Orthorhombic CoPd3Fe2 from first principles

CoPd3Fe2 was built from CoPd3Ni2 (Amm2; itself made from Ni by substitution) by replacing Ni by Fe.

VASP relaxed the cell in PBEsol, with PBE PAW potentials (Fe, Co, Pd), a 500 eV cutoff, Gaussian smearing of 0.1 eV. A copy was also relaxed with the machine-learned potential PET-OMat-S.

Computing times, on virtual CPUs of a shared server
Method | k-points | One run
PBEsol (VASP) | 13×8×13 | 2.7 min on 12 CPUs
PET-OMat-S | n/a | under 1 s on 1 CPU
One run is the wall time to compute the 6-atom cell from scratch, at fixed geometry with those k-points, plus any analysis of its bands, orbitals and charges, which differs between methods.

The density of states is a broadened average over interpolated bands, and can be 20% or more from the value at the Fermi level itself. The spins were started parallel, and another order may lie lower.

The crystal is orthorhombic (Amm2). Its primitive cell in fractional coordinates:
a, b, c = 2.661, 4.335, 6.929 Å; α, β, γ = 90°, 101.07°, 90°
Co 0.8941 0 0.7882
Fe 0.5523 0 0.1046
Fe 0.1108 0.5 0.2215
Pd 0.4486 0.5 0.8972
Pd 0.2175 0 0.435
Pd 0.7767 0.5 0.5534

Formation energy (eV/atom): PBEsol gives 0.065, PET-OMat-S gives 0.035
Spin moment per atom (μB): PBEsol gives 1.42
Volume per atom (Å³): PBEsol gives 13.07, PET-OMat-S gives 13.72
Bulk modulus (GPa): PET-OMat-S gives 142
Density of states at E_F (states/eV per atom): PBEsol gives 1.00

It has no band gap in PBEsol, and the states at the Fermi level are mainly Fe d, Co d and Pd d. r2SCAN in the program VASP has no result, as its relaxation didn't settle in 14 steps.

At 0 K, PET-OMat-S finds no imaginary vibration in a supercell of 48 atoms. In PBEsol it is unstable against its elements.